Crystal record: Ba2Mn2Ni2SbAs3 (C2)

This crystal was modelled from BaMnNiAs2 (I-4m2) by replacing 25% of the As by Sb in an ordered pattern.

PBEsol: plane-wave DFT, gave the structure
SevenNet-l3i5: machine-learned potential, relaxed for itself

Computing times, on virtual CPUs of a shared AMD EPYC server
Method | k-points | One run
PBEsol | 5×6×6 | 3.6 min on 1 CPU
SevenNet-l3i5 | n/a | under 1 s on 1 CPU
PBEsol+DMFT (w2dynamics) | 6×6×6 | not given
One run is the wall time to compute the 10-atom cell from scratch, at fixed geometry with those k-points, plus any analysis of its bands, orbitals and charges, which differs between methods. DMFT's k-points and times are for primitive cells, which can have fewer atoms, and one run covers its bands and all the iterations of its loop.

PBEsol: This metal's shear constants change too much with the k-mesh or smearing to give. The formation energy's elemental references include antiferromagnetic fcc Mn. The density of states is a broadened average over interpolated bands, and can be 20% or more from the value at the Fermi level itself. Bulk Ba2Mn2Ni2SbAs3 was computed with parallel spins. At its relaxed geometry under PBEsol, the lower of two antiparallel starts ends about 35 meV per magnetic atom higher, and no other order was tried.

data_Ba2Mn2Ni2SbAs3
_symmetry_space_group_name_H-M 'C2'
_symmetry_Int_Tables_number 5
_cell_length_a 5.744
_cell_length_b 12.61
_cell_length_c 5.78
_cell_angle_alpha 90
_cell_angle_beta 90.01
_cell_angle_gamma 90
loop_
_atom_site_label
_atom_site_fract_x
_atom_site_fract_y
_atom_site_fract_z
Mn1 0.2618 0.2452 0.2629
Ni1 0.2597 0.2458 0.7391
Sb1 0 0.3559 0
As1 0 0.8543 0.5
As2 0 0.1471 0.5
As3 0 0.6486 0
Ba1 0 0.0079 0
Ba2 0 0.5042 0.5

Property | PBEsol | SevenNet-l3i5
Formation energy (eV/atom) | −0.583 | −0.589
Spin moment per atom (μB) | 0.59 | n/a
Volume per atom (Å³) | 20.93 | 22.07
Bulk modulus (GPa) | 62 | 47
Density of states within 0.4 eV of E_F (states/eV per atom) | 0.70 | n/a

It has no band gap in PBEsol. The hybrid HSE06 in a DFT program has no result, as its electronic state failed the program's own checks. Dynamical mean-field theory (PBEsol+DMFT in w2dynamics; U = 6 eV and J = 0.76 eV on Mn d; U = 8.5 eV and J = 0.93 eV on Ni d; a static U of 2 eV on As p and 2 eV on Sb p) describes the paramagnet at 600 K. Such results depend on U and J, and some true Mott insulators stay metals. The paramagnet is a bad metal, in which d electrons of Mn scatter too strongly to form quasiparticles, so it has no mass enhancement. It has unscreened d moments of up to 2.8 μB.

At 0 K, PBEsol finds no imaginary vibration at the zone centre.